Relaxed structures: LaAu

Films of LaAu with (010) faces were cut to different thicknesses. Each has the bulk's composition, and bare surfaces. The in-plane lattice was held at the bulk's, and all atoms relaxed.

LaAu (Cmcm), relaxed in vdW-DF (SIESTA):
{"group": "Cmcm", "cell": {"a": 4.06, "b": 11.691, "c": 4.926}, "sites": [["Au", "4c", 0, 0.4103, 0.75], ["La", "4c", 0, 0.1354, 0.75]]}

The (010) surface of LaAu (Cmcm), 5.7 Å film, relaxed in r2SCAN (VASP):
4
Lattice="4.8173 0 0 0 3.9842 0 0 0 16.0921" pbc="T T F"
La 3.613 1.992 6.507
Au 1.204 0 7.141
Au 3.613 0 8.951
La 1.204 1.992 9.585

The (010) surface of LaAu (Cmcm), 5.7 Å film, relaxed in vdW-DF (SIESTA):
4
Lattice="4.9253 0 0 0 4.0599 0 0 0 16.0921" pbc="T T F"
La 3.694 2.03 6.527
Au 1.231 0 7.044
Au 3.694 0 9.048
La 1.231 2.03 9.565

The (010) surface of LaAu (Cmcm), 11.4 Å film, relaxed in r2SCAN (VASP):
8
Lattice="4.8173 0 0 0 3.9842 0 0 0 21.7699" pbc="T T F"
La 3.613 1.992 6.484
Au 1.204 0 7.053
Au 3.613 0 8.99
La 1.204 1.992 9.562
La 3.613 0 12.208
Au 1.204 1.992 12.78
Au 3.613 1.992 14.717
La 1.204 0 15.286

The (010) surface of LaAu (Cmcm), 11.4 Å film, relaxed in vdW-DF (SIESTA):
8
Lattice="4.9253 0 0 0 4.0599 0 0 0 21.7699" pbc="T T F"
La 3.694 2.03 6.459
Au 1.231 0 6.938
Au 3.694 0 9.005
La 1.231 2.03 9.547
La 3.694 0 12.223
Au 1.231 2.03 12.765
Au 3.694 2.03 14.832
La 1.231 0 15.311

The (010) surface of LaAu (Cmcm), 17.0 Å film, relaxed in r2SCAN (VASP):
12
Lattice="4.8173 0 0 0 3.9842 0 0 0 27.4477" pbc="T T F"
La 3.613 1.992 6.435
Au 1.204 0 7.019
Au 3.613 0 8.952
La 1.204 1.992 9.515
La 3.613 0 12.168
Au 1.204 1.992 12.715
Au 3.613 1.992 14.733
La 1.204 0 15.279
La 3.613 1.992 17.933
Au 1.204 0 18.495
Au 3.613 0 20.429
La 1.204 1.992 21.013

The (010) surface of LaAu (Cmcm), 17.0 Å film, relaxed in vdW-DF (SIESTA):
12
Lattice="4.9253 0 0 0 4.0599 0 0 0 27.4477" pbc="T T F"
La 3.694 2.03 6.362
Au 1.231 0 6.849
Au 3.694 0 8.917
La 1.231 2.03 9.457
La 3.694 0 12.136
Au 1.231 2.03 12.676
Au 3.694 2.03 14.772
La 1.231 0 15.311
La 3.694 2.03 17.991
Au 1.231 0 18.531
Au 3.694 0 20.598
La 1.231 2.03 21.085

The (010) surface of LaAu (Cmcm), 22.7 Å film, relaxed in r2SCAN (VASP):
16
Lattice="4.8173 0 0 0 3.9842 0 0 0 33.1255" pbc="T T F"
La 3.613 1.992 6.394
Au 1.204 0 6.976
Au 3.613 0 8.909
La 1.204 1.992 9.47
La 3.613 0 12.117
Au 1.204 1.992 12.67
Au 3.613 1.992 14.692
La 1.204 0 15.23
La 3.613 1.992 17.896
Au 1.204 0 18.433
Au 3.613 0 20.456
La 1.204 1.992 21.009
La 3.613 0 23.656
Au 1.204 1.992 24.217
Au 3.613 1.992 26.15
La 1.204 0 26.731

The (010) surface of LaAu (Cmcm), 22.7 Å film, relaxed in vdW-DF (SIESTA):
16
Lattice="4.9253 0 0 0 4.0599 0 0 0 33.1255" pbc="T T F"
La 3.694 2.03 6.28
Au 1.231 0 6.765
Au 3.694 0 8.832
La 1.231 2.03 9.372
La 3.694 0 12.049
Au 1.231 2.03 12.589
Au 3.694 2.03 14.686
La 1.231 0 15.223
La 3.694 2.03 17.903
Au 1.231 0 18.439
Au 3.694 0 20.536
La 1.231 2.03 21.076
La 3.694 0 23.754
Au 1.231 2.03 24.294
Au 3.694 2.03 26.36
La 1.231 0 26.845
